Relaxed structures: SiO2

A uniaxial stress strained SiO2 along [100]. Positive strain is tensile. The atoms and the rest of the lattice relaxed, so that the only stress is the imposed one.

SiO2 (P42/mnm), relaxed in SCAN (VASP):
{"group": "P4_2/mnm", "cell": {"a": 4.177, "c": 2.67}, "sites": [["O", "4f", 0.194, 0.806, 0.5], ["Si", "2a", 0, 0, 0]]}

SiO2 (P42/mnm), relaxed in mBEEF (VASP):
{"group": "P4_2/mnm", "cell": {"a": 4.186, "c": 2.659}, "sites": [["O", "4f", 0.1932, 0.8068, 0.5], ["Si", "2a", 0, 0, 0]]}

SiO2 (P42/mnm), -1% uniaxial strain along [100], relaxed in r2SCAN (VASP):
{"group": "Pnnm", "cell": {"a": 4.142, "b": 4.2, "c": 2.677}, "sites": [["O", "4g", 0.1971, 0.8083, 0.5], ["Si", "2a", 0, 0, 0]]}

SiO2 (P42/mnm), -1% uniaxial strain along [100], relaxed in SCAN (VASP):
{"group": "Pnnm", "cell": {"a": 4.136, "b": 4.194, "c": 2.674}, "sites": [["O", "4g", 0.1969, 0.8083, 0.5], ["Si", "2a", 0, 0, 0]]}

SiO2 (P42/mnm), -1% uniaxial strain along [100], relaxed in mBEEF (VASP):
{"group": "Pnnm", "cell": {"a": 4.144, "b": 4.201, "c": 2.663}, "sites": [["O", "4g", 0.1961, 0.809, 0.5], ["Si", "2a", 0, 0, 0]]}

SiO2 (P42/mnm), -2% uniaxial strain along [100], relaxed in r2SCAN (VASP):
{"group": "Pnnm", "cell": {"a": 4.1, "b": 4.217, "c": 2.681}, "sites": [["O", "4g", 0.2001, 0.8107, 0.5], ["Si", "2a", 0, 0, 0]]}

SiO2 (P42/mnm), -2% uniaxial strain along [100], relaxed in PBEsol (Quantum ESPRESSO):
{"group": "Pnnm", "cell": {"a": 4.113, "b": 4.231, "c": 2.687}, "sites": [["O", "4g", 0.2004, 0.8112, 0.5], ["Si", "2a", 0, 0, 0]]}

SiO2 (P42/mnm), -2% uniaxial strain along [100], relaxed in SCAN (VASP):
{"group": "Pnnm", "cell": {"a": 4.094, "b": 4.21, "c": 2.678}, "sites": [["O", "4g", 0.1999, 0.8106, 0.5], ["Si", "2a", 0, 0, 0]]}

SiO2 (P42/mnm), -2% uniaxial strain along [100], relaxed in mBEEF (VASP):
{"group": "Pnnm", "cell": {"a": 4.102, "b": 4.216, "c": 2.667}, "sites": [["O", "4g", 0.199, 0.8111, 0.5], ["Si", "2a", 0, 0, 0]]}

SiO2 (P42/mnm), -3% uniaxial strain along [100], relaxed in r2SCAN (VASP):
{"group": "Pnnm", "cell": {"a": 4.058, "b": 4.234, "c": 2.684}, "sites": [["O", "4g", 0.2031, 0.8131, 0.5], ["Si", "2a", 0, 0, 0]]}

SiO2 (P42/mnm), -3% uniaxial strain along [100], relaxed in SCAN (VASP):
{"group": "Pnnm", "cell": {"a": 4.052, "b": 4.228, "c": 2.681}, "sites": [["O", "4g", 0.2029, 0.8129, 0.5], ["Si", "2a", 0, 0, 0]]}

SiO2 (P42/mnm), -3% uniaxial strain along [100], relaxed in mBEEF (VASP):
{"group": "Pnnm", "cell": {"a": 4.06, "b": 4.231, "c": 2.671}, "sites": [["O", "4g", 0.2019, 0.8132, 0.5], ["Si", "2a", 0, 0, 0]]}

SiO2 (P42/mnm), -3% uniaxial strain along [100], other dimensions held, relaxed in r2SCAN (VASP):
{"group": "Pnnm", "cell": {"a": 4.058, "b": 4.183, "c": 2.673}, "sites": [["O", "4g", 0.2019, 0.8109, 0.5], ["Si", "2a", 0, 0, 0]]}

SiO2 (P42/mnm), -3% uniaxial strain along [100], other dimensions held, relaxed in PBEsol (Quantum ESPRESSO):
{"group": "Pnnm", "cell": {"a": 4.071, "b": 4.197, "c": 2.679}, "sites": [["O", "4g", 0.2023, 0.8115, 0.5], ["Si", "2a", 0, 0, 0]]}

SiO2 (P42/mnm), -3% uniaxial strain along [100], other dimensions held, relaxed in SCAN (VASP):
{"group": "Pnnm", "cell": {"a": 4.052, "b": 4.178, "c": 2.67}, "sites": [["O", "4g", 0.2017, 0.8108, 0.5], ["Si", "2a", 0, 0, 0]]}

SiO2 (P42/mnm), -3% uniaxial strain along [100], other dimensions held, relaxed in mBEEF (VASP):
{"group": "Pnnm", "cell": {"a": 4.06, "b": 4.186, "c": 2.659}, "sites": [["O", "4g", 0.201, 0.8113, 0.5], ["Si", "2a", 0, 0, 0]]}
